Relaxed structures: AgCuHgGeTe4

The Cu and Ge atoms of AgCuHgGeTe4 were arranged in different patterns on the sites that they share. All patterns used one cell of 24 atoms with 6 of these sites, and the atoms and the lattice relaxed.

AgCuHgGeTe4 (C2), I-4 order, relaxed in PBEsol (VASP):
{"group": "C2", "cell": {"a": 8.86, "b": 12.051, "c": 6.266, "beta": 134.98}, "sites": [["Ag", "2a", 0, 0.0001, 0], ["Cu", "2a", 0, 0.5001, 0], ["Ge", "2b", 0, 0.25, 0.5], ["Hg", "2b", 0, 0.7501, 0.5], ["Te", "4c", 0.2234, 0.3836, 0.9719], ["Te", "4c", 0.2485, 0.1162, 0.5249]]}
